Monoclinic Sc4Ag2ZnCd from first principles

Sc4Ag2ZnCd was modelled from Sc2AgZn (Pmma) by replacing 50% of the Zn by Cd in an ordered pattern.

We optimised the atoms and lattice with plane-wave r2SCAN in VASP, keeping the symmetry. We then ran the hybrid HSE06 (VASP) on the result. For comparison we relaxed it with PBEsol (VASP).

Computing times, on virtual CPUs of a shared Intel Xeon server
Method | k-points | One run
r2SCAN (VASP) | 6×6×6 | not given
r2SCAN (GPAW) | 6×6×6 | 7.5 h on 8 CPUs
PBEsol (VASP) | 6×6×6 | not given
r2SCAN-L (VASP) | 6×6×6 | not given
HSE06 (VASP) | 6×6×6 | not given
One run is the wall time to compute the 16-atom cell from scratch, at fixed geometry with those k-points, plus any analysis of its bands, orbitals and charges, which differs between methods. HSE06 (VASP) takes its exact exchange from every second k-point along each axis.

HSE06 tends to make a metal's bands too wide and its moments too large, so a GGA is often nearer to measurement. The density of states is a broadened average over interpolated bands, and can be 20% or more from the value at the Fermi level itself.

The crystal is monoclinic (C2/m). Its primitive cell in POSCAR format:
Sc4Ag2ZnCd
1.0
-4.8421 3.4412 -0.0011
4.8421 3.4412 0.0011
-0.0023 -3.4412 -9.6541
Sc Zn Cd Ag
8 2 2 4
Direct
0.5502 0.3036 0.8731
0.0695 0.8229 0.8731
0.4305 0.6771 0.1269
0.9498 0.1964 0.1269
0.3209 0.0713 0.3757
0.8044 0.5548 0.3757
0.6956 0.9452 0.6243
0.1791 0.4287 0.6243
0.4439 0.1793 0.1231
0.0561 0.3207 0.8769
0.9331 0.6886 0.1217
0.5669 0.8114 0.8783
0.6875 0.4441 0.6317
0.1909 0.9297 0.6206
0.8125 0.0559 0.3683
0.3091 0.5703 0.3794

Formation energy (eV/atom): r2SCAN gives −0.324, PBEsol gives −0.317
Volume per atom (Å³): r2SCAN gives 20.11, PBEsol gives 19.49
Density of states within 0.4 eV of E_F (states/eV per atom): r2SCAN gives 0.82, HSE06 gives 0.55, PBEsol gives 0.98

It has no band gap in r2SCAN, and the states at the Fermi level are mainly Sc d. It has none in HSE06 either.

At 0 K, the machine-learned potential PET-OMat-S finds no imaginary vibration in a supercell of 64 atoms. Its r2SCAN energy of mixing from Sc2AgZn and Sc2AgCd in the Pmma structure is +9 meV/atom.